Magnetic moments of KCuNiF5 (Imma)

The starting structure is that of CsPdNiF5 (Imma), with Cs replaced by K, and Pd replaced by Cu.

Method
VASP relaxed the atoms and the lattice in PBE+U, with PBE PAW potentials (F, K_sv, Ni_pv, Cu), a 520 eV cutoff, Gaussian smearing of 0.05 eV, U = 6.2 eV on Ni d and 5×5×5 k-points along the computed cell's own vectors. r2SCAN was run once at that geometry, with no U, from the same starting spins. The spins are collinear and spin–orbit coupling is left out, so no moment has an orbital part. An atom's moment is the part within a sphere round it, so the atoms' moments needn't add up to the cell's. In a test, such moments on V to Ni lay typically 0.2 to 0.4 μB from measured ordered moments. In a test, a search of spin orders like the one below ended with antiparallel spins for three in four known antiferromagnets, and with parallel ones for seven in eight ferromagnets.

Computing times, on virtual CPUs of a shared server
Method | k-points | Work | Runs | Total CPU time
PBE+U (VASP) | 5×5×5 | 1 cell of 16 atoms, relaxed | 13 | 14 h
r2SCAN (VASP) | 5×5×5 | 1 cell of 16 atoms, fixed geometry | 1 | 2 h
A total includes any relaxation, mostly from another method's geometry, and further runs for band edges, spin states, other properties or references, whose cells and meshes can differ.

The PBE+U formation energy is against the pure elements, each relaxed by the same method but with no U on Ni. It includes the fitted corrections of Wang et al. (2021) that the Materials Project uses: −0.462 eV for each F and −2.541 eV for each Ni. In a test on known compounds, such values lay typically 0.05 eV per atom from measured enthalpies, and over 0.18 in one case of ten. It doesn't show whether the crystal is stable against other compounds.

Results
Net spin moment of the 16-atom cell: PBE+U gives 2.00 μB, r2SCAN gives 2.00 μB
Formation energy: PBE+U gives −2.353 eV/atom
Volume: PBE+U gives 14.53 Å³ per atom

In PBE+U the state given has antiparallel spins that don't cancel, and a gap at the computed k-points. Its spins started with sizes of 3 μB on Ni and 1 μB on Cu. The crystal was first relaxed from a start with parallel spins, and two other patterns of signs were then tried at that geometry. The lower lay 22 meV per atom of Cu or Ni below the first state, so it was relaxed in its turn and is the one given. The first had parallel spins, with a net moment of 6.00 μB for this cell. An order that wasn't tried may lie lower. The relaxation kept the symmetry of the atoms and their starting spins. Any distortions of under 0.02 Å were then averaged out.

Structure
The crystal is orthorhombic, Imma (No. 74), with a = 6.073 Å, b = 7.327 Å, c = 10.451 Å. These and the sites are of the conventional cell, and the computed one has 16 atoms.

Element | Site | Position | Spin moment in PBE+U (μB) | Spin moment in r2SCAN (μB)
F | 16j | 0.2476, 0.0674, 0.1217 | −0.05 | −0.03
F | 4e | 0, 3/4, 0.0796 | 0.04 | 0.07
K | 4e | 0, 1/4, 0.6048 | 0.00 | 0.00
Ni | 4a | 0, 0, 0 | 1.82 | 1.73
Cu | 4c | 1/4, 1/4, 1/4 | −0.65 | −0.69